Relaxed structures: Zr3CN

In Zr3CN, every C atom was replaced by B or O. Each began in the structure of Zr3CN, and the atoms and the lattice relaxed within its symmetry.

Zr3CN (R32), relaxed in r2SCAN:
{"group": "R32", "cell": {"a": 5.7, "c": 15.944}, "sites": [["C", "6c", 0, 0, 0.4112], ["N", "6c", 0, 0, 0.0887], ["Zr", "9d", 0, 0.6789, 0], ["Zr", "9e", 0, 0.3273, 0.5]]}

Zr3BN (R32), relaxed in PBEsol:
{"group": "R32", "cell": {"a": 5.793, "c": 15.56}, "sites": [["B", "6c", 0, 0, 0.4324], ["N", "6c", 0, 0, 0.0877], ["Zr", "9d", 0, 0.6811, 0], ["Zr", "9e", 0, 0.358, 0.5]]}

Zr3ON (R32), relaxed in PBEsol:
{"group": "R32", "cell": {"a": 5.585, "c": 15.61}, "sites": [["N", "6c", 0, 0, 0.0885], ["O", "6c", 0, 0, 0.4132], ["Zr", "9d", 0, 0.6777, 0], ["Zr", "9e", 0, 0.3326, 0.5]]}

Zr3BN (R32), held on the lattice of Zr3CN, relaxed in r2SCAN:
{"group": "R32", "cell": {"a": 5.7, "c": 15.941}, "sites": [["B", "6c", 0, 0, 0.4244], ["N", "6c", 0, 0, 0.0877], ["Zr", "9d", 0, 0.6804, 0], ["Zr", "9e", 0, 0.3519, 0.5]]}

Zr3BN (R32), held on the lattice of Zr3CN, relaxed in PBEsol:
{"group": "R32", "cell": {"a": 5.655, "c": 15.775}, "sites": [["B", "6c", 0, 0, 0.4295], ["N", "6c", 0, 0, 0.0869], ["Zr", "9d", 0, 0.6791, 0], ["Zr", "9e", 0, 0.3578, 0.5]]}
